Crystal record: BaCaCu2P2 (P-3m1)

This crystal was modelled from BaCaAg2P2 (P-3m1) by replacing Ag by Cu.

r2SCAN: meta-GGA DFT (our DFT code), gave the structure
PBEsol: plane-wave DFT (VASP), relaxed for itself
PET-MAD-S 1.6: machine-learned potential, relaxed for itself

Computing times, on virtual CPUs of a shared AMD EPYC server
Method | k-points | One run
r2SCAN (our DFT code) | 9×9×4 | 29 s on 1 CPU
PBEsol (VASP) | 9×9×4 | not given
r2SCAN+D3(BJ) (VASP) | 9×9×4 | not given
r2SCAN-L (VASP) | 9×9×4 | not given
HISS (our DFT code) | 9×9×4 | 49 s on 4 CPUs
PET-MAD-S 1.6 | n/a | under 1 s on 1 CPU
One run is the wall time to compute the 6-atom cell from scratch, at fixed geometry with those k-points, plus any analysis of its bands, orbitals and charges, which differs between methods.

The formation energy's elemental references include orthorhombic P. The density of states is a broadened average over interpolated bands, and can be 20% or more from the value at the Fermi level itself.

Property | r2SCAN | PBEsol | PET-MAD-S 1.6
Formation energy (eV/atom) | −0.938 | −0.840 | −0.952
Volume per atom (Å³) | 20.67 | 20.04 | 20.67
Bulk modulus (GPa) | n/a | 74 | 68
Density of states at E_F (states/eV per atom) | 0.15 | 0.20 | n/a
Shear modulus (GPa) | n/a | 47 | 47
Debye temperature from elasticity (K) | n/a | 369 | 371
Highest phonon at Γ (cm⁻¹) | n/a | 278 | 252

It has no band gap in r2SCAN.

At 0 K, PBEsol finds no imaginary vibration at the zone centre.

{"space_group": "P-3m1 (No. 164)", "abc_angstrom": [4.097, 4.097, 8.534], "angles": [90, 90, 120], "sites": [["P", "2d", 0.6667, 0.3333, 0.2739], ["Ca", "1b", 0, 0, 0.5], ["Cu", "2d", 0.3333, 0.6667, 0.2768], ["Ba", "1a", 0, 0, 0]]}